Crystal record: Hf2ZrTiSe8 (C2/m)

This crystal was modelled from Hf3TiSe8 (R-3m) by replacing 33.3% of the Hf by Zr in an ordered pattern.

How was it computed?
Structure relaxed by HSE06+D3 in the program VASP. Also run on that structure: BEEF-vdW (VASP). Relaxed separately: r2SCAN+D3(BJ) (VASP) and rev-vdW-DF2 (VASP).

Computing times, on virtual CPUs of a shared AMD EPYC server
Method | k-points | One run
HSE06+D3 (VASP) | 2×2×2 | 5.1 min on 12 CPUs
rev-vdW-DF2 (VASP) | 6×6×6 | 3.6 min on 12 CPUs
r2SCAN+D3(BJ) (VASP) | 6×6×6 | 4.3 min on 12 CPUs
BEEF-vdW (VASP) | 6×6×6 | 6.6 min on 4 CPUs
One run is the wall time to compute the 12-atom cell from scratch, at fixed geometry with those k-points, plus any analysis of its bands, orbitals and charges, which differs between methods. Semilocal runs correct the energies, forces and stresses of HSE06+D3 (VASP) for a coarse k-mesh, and a single run's time leaves them out.

HSE06+D3 (VASP): In tests on layered crystals, this functional mostly had a layer's own lattice within 1%, but put the layers 2 to 3% too far apart. BEEF-vdW is a GGA with nonlocal correlation for dispersion forces, fitted with surface chemistry in mind. BEEF-vdW typically makes a semiconductor's gap 0.9 eV too narrow. The HSE06+D3 k-mesh is coarse, which can put its gap about 0.05 eV off. The density of states is a broadened average over interpolated bands, and can be 20% or more from the value at the Fermi level itself.

Where are the atoms?
The crystal is monoclinic (C2/m). Its primitive cell in POSCAR format:
Hf2ZrTiSe8
1.0
3.7027 2.1307 6.4705
-3.7027 2.1307 6.4705
0 -4.2793 6.4766
Ti Se Zr Hf
1 8 1 2
Direct
0.5 0.5 0.5
0.2494 0.2494 0.2447
0.7506 0.7506 0.7553
0.7384 0.2576 0.7415
0.2616 0.7424 0.2585
0.7408 0.7408 0.2551
0.2592 0.2592 0.7449
0.2576 0.7384 0.7415
0.7424 0.2616 0.2585
0 0 0.5
0.5 0 0
0 0.5 0

What does the calculation predict?
Method | Band gap (eV) | Formation energy (eV/atom) | Volume per atom (Å³) | Density of states within 0.4 eV of E_F (states/eV per atom)
HSE06+D3 | 0.68 | n/a | 25.60 | n/a
r2SCAN+D3(BJ) | 0.28 | −1.482 | 25.07 | n/a
rev-vdW-DF2 | 0.00 | −1.279 | 24.88 | 0.20
BEEF-vdW | 0.09 | n/a | n/a | n/a

In HSE06+D3 the valence edge is mainly Se p; the conduction edge is mainly Ti d, Hf d and Zr d.